Relaxed structures: SiO2

The crystal structure of SiO2 was changed from C2221 to P6222, P41212 or P3221. The composition was held, and the atoms and the lattice relaxed within each structure's symmetry.

SiO2 (C2221), relaxed in PBEsol (SIESTA):
{"group": "C222_1", "cell": {"a": 4.75, "b": 8.772, "c": 8.014}, "sites": [["O", "4a", 0.2448, 0, 0], ["O", "4b", 0, 0.3566, 0.25], ["O", "8c", 0.1275, 0.2887, 0.9345], ["Si", "8c", 0.1227, 0.3384, 0.437]]}

SiO2 (P41212), relaxed in PBE (VASP):
{"group": "P4_12_12", "cell": {"a": 5.092, "c": 7.111}, "sites": [["O", "8b", 0.092, 0.2414, 0.8267], ["Si", "4a", 0.2066, 0.7934, 0.25]]}

SiO2 (P41212), relaxed in PBEsol (SIESTA):
{"group": "P4_12_12", "cell": {"a": 4.873, "c": 6.702}, "sites": [["O", "8b", 0.139, 0.2312, 0.8029], ["Si", "4a", 0.1841, 0.8159, 0.25]]}

SiO2 (P3221), relaxed in PBEsol (SIESTA):
{"group": "P3_221", "cell": {"a": 4.869, "c": 5.371}, "sites": [["O", "6c", 0.1244, 0.7185, 0.5604], ["Si", "3a", 0, 0.4613, "1/3"]]}
